Relaxed structures: WTiCN

Biaxial strain was applied to WTiCN in the (0001) plane. Positive strain is tensile. The atoms and the rest of the lattice relaxed, so that the only stress is the imposed one.

WTiCN (P-3m1), relaxed in PBEsol (VASP):
{"group": "P-3m1", "cell": {"a": 2.912, "c": 11.018}, "sites": [["C", "2d", "1/3", "2/3", 0.1258], ["N", "2d", "1/3", "2/3", 0.6202], ["Ti", "1a", 0, 0, 0], ["Ti", "1b", 0, 0, 0.5], ["W", "2c", 0, 0, 0.2482]]}

WTiCN (P-3m1), -1.5% biaxial strain in the (0001) plane, relaxed in PBEsol (VASP):
{"group": "P-3m1", "cell": {"a": 2.868, "c": 11.132}, "sites": [["C", "2d", "1/3", "2/3", 0.1258], ["N", "2d", "1/3", "2/3", 0.6197], ["Ti", "1a", 0, 0, 0], ["Ti", "1b", 0, 0, 0.5], ["W", "2c", 0, 0, 0.2487]]}

WTiCN (P-3m1), -0.75% biaxial strain in the (0001) plane, relaxed in PBEsol (VASP):
{"group": "P-3m1", "cell": {"a": 2.89, "c": 11.076}, "sites": [["C", "2d", "1/3", "2/3", 0.1258], ["N", "2d", "1/3", "2/3", 0.6199], ["Ti", "1a", 0, 0, 0], ["Ti", "1b", 0, 0, 0.5], ["W", "2c", 0, 0, 0.2485]]}

WTiCN (P-3m1), +0.75% biaxial strain in the (0001) plane, relaxed in PBEsol (VASP):
{"group": "P-3m1", "cell": {"a": 2.934, "c": 10.958}, "sites": [["C", "2d", "1/3", "2/3", 0.1258], ["N", "2d", "1/3", "2/3", 0.6204], ["Ti", "1a", 0, 0, 0], ["Ti", "1b", 0, 0, 0.5], ["W", "2c", 0, 0, 0.248]]}

WTiCN (P-3m1), +1.5% biaxial strain in the (0001) plane, relaxed in PBEsol (VASP):
{"group": "P-3m1", "cell": {"a": 2.956, "c": 10.9}, "sites": [["C", "2d", "1/3", "2/3", 0.1258], ["N", "2d", "1/3", "2/3", 0.6207], ["Ti", "1a", 0, 0, 0], ["Ti", "1b", 0, 0, 0.5], ["W", "2c", 0, 0, 0.2478]]}

WTiCN (P-3m1), +1.5% biaxial strain in the (0001) plane, other dimensions held, relaxed in PBEsol (VASP):
{"group": "P-3m1", "cell": {"a": 2.956, "c": 11.017}, "sites": [["C", "2d", "1/3", "2/3", 0.1263], ["N", "2d", "1/3", "2/3", 0.6207], ["Ti", "1a", 0, 0, 0], ["Ti", "1b", 0, 0, 0.5], ["W", "2c", 0, 0, 0.2478]]}
